Computed properties of YSc2Al3N6 (P3m1)

YSc2Al3N6 was modelled from YSc2In3N6 (P3m1; itself made from ScN by substitution) by replacing In by Al.

How was it computed?
Structure relaxed by PBEsol in the program VASP. Relaxed separately: the machine-learned potential PET-OMAD-S.

Computing times, on virtual CPUs of a shared server
Method | k-points | One run
PBEsol (VASP) | 9×9×2 | 2.3 min on 1 CPU
PET-OMAD-S | n/a | under 1 s on 1 CPU
One run is the wall time to compute the 12-atom cell from scratch, at fixed geometry with those k-points, plus any analysis of its bands, orbitals and charges, which differs between methods.

Where are the atoms?
The crystal is trigonal (P3m1). Its primitive cell in extended XYZ format, in Å:
12
Lattice="1.5389 -2.6654 0 -3.0778 0 0 0 0 -14.9988" pbc="T T T"
N 0 0 -11.413
N -1.539 -0.888 -8.448
N 0 -1.777 -6.205
N 0 0 -3.586
N -1.539 -0.888 -1.307
N 0 -1.777 -14.029
Sc -1.539 -0.888 -12.723
Sc -1.539 -0.888 -4.9
Y 0 -1.777 -9.928
Al 0 0 -0.151
Al 0 0 -7.337
Al 0 -1.777 -2.467

Y has 6 N at 2.31 to 2.32 Å; Sc has 6 N at 2.20 to 2.21 Å; Al has 6 N at 2.10 to 2.12 Å.

What does the calculation predict?
Property | PBEsol | PET-OMAD-S
Band gap (eV) | 0.19 | n/a
Formation energy (eV/atom) | −1.559 | −1.562
Volume per atom (Å³) | 10.25 | 10.21
Bulk modulus (GPa) | n/a | 211

What is known of its stability?
At 0 K, PET-OMAD-S finds no imaginary vibration in a supercell of 48 atoms.